Crystal record: BeDyFe12 (Fm-3c)

The starting structure is that of BeLaCu12 (Fm-3c), with La replaced by Dy, and Cu replaced by Fe.

VASP relaxed the atoms and the lattice in PBE, with PBE PAW potentials (Be, Fe_pv, Dy_3), a 520 eV cutoff, Gaussian smearing of 0.1 eV and 4×4×4 k-points along the computed cell's own vectors. The spins are collinear and spin–orbit coupling is left out, so no moment has an orbital part. An atom's moment is the part within a sphere round it, so the atoms' moments needn't add up to the cell's. In a test, such moments on V to Ni lay typically 0.2 to 0.4 μB from measured ordered moments.

Computing times, on virtual CPUs of a shared Intel Xeon server
Method | k-points | Work | Runs | Total CPU time
PBE (VASP) | 4×4×4 | 1 cell of 28 atoms, relaxed | 5 | 2.7 h
A total includes any relaxation, mostly from another method's geometry, and further runs for band edges, spin states, other properties or references, whose cells and meshes can differ.

A machine-learned potential finds that the relaxed structure, once disturbed, distorts and gains about 19 meV per atom or more. The 4f electrons of Dy are frozen in the core, as in Dy³⁺, so no computed moment includes theirs. By Hund's rules the free ion has 10 μB, from spin and orbit together, and a crystal's field can lower that. The PBE formation energy is against the pure elements, each relaxed by the same method, and has no fitted corrections. In a test on known compounds, such values lay typically 0.05 eV per atom from measured enthalpies, and over 0.18 in one case of ten. It doesn't show whether the crystal is stable against other compounds.

Property | Method and value
Net spin moment of the 28-atom cell, without the 4f electrons of Dy | PBE gives 54.15 μB
Formation energy | PBE gives 0.017 eV/atom
Volume | PBE gives 12.88 Å³ per atom

In PBE the state given has antiparallel spins that don't cancel, and no gap or one of under 0.1 eV. Its spins started with sizes of 3 μB on Fe. The crystal was relaxed from a start with parallel spins. No other order was tried, so the true one is left open. The relaxation kept the symmetry of the atoms and their starting spins. Any distortions of under 0.02 Å were then averaged out.

The crystal is cubic (Fm-3c). Its 28-atom cell in fractional coordinates:
a, b, c = 7.99, 7.99, 7.99 Å; α, β, γ = 60°, 60°, 60°
Be 0 0 0
Be 0.5 0.5 0.5
Fe 0.295 0.059 0.705
Fe 0.705 0.941 0.295
Fe 0.059 0.295 0.941
Fe 0.941 0.705 0.059
Fe 0.795 0.441 0.205
Fe 0.205 0.559 0.795
Fe 0.441 0.795 0.559
Fe 0.559 0.205 0.441
Fe 0.705 0.295 0.059
Fe 0.295 0.705 0.941
Fe 0.941 0.059 0.295
Fe 0.059 0.941 0.705
Fe 0.205 0.795 0.441
Fe 0.795 0.205 0.559
Fe 0.559 0.441 0.795
Fe 0.441 0.559 0.205
Fe 0.059 0.705 0.295
Fe 0.941 0.295 0.705
Fe 0.295 0.941 0.059
Fe 0.705 0.059 0.941
Fe 0.441 0.205 0.795
Fe 0.559 0.795 0.205
Fe 0.795 0.559 0.441
Fe 0.205 0.441 0.559
Dy 0.75 0.75 0.75
Dy 0.25 0.25 0.25

Spin moments in μB, without the 4f electrons of Dy, in the same order of atoms:
PBE: −0.17 −0.17 2.34 2.34 2.34 2.34 2.34 2.34 2.34 2.34 2.34 2.34 2.34 2.34 2.34 2.34 2.34 2.34 2.34 2.34 2.34 2.34 2.34 2.34 2.34 2.34 −0.40 −0.40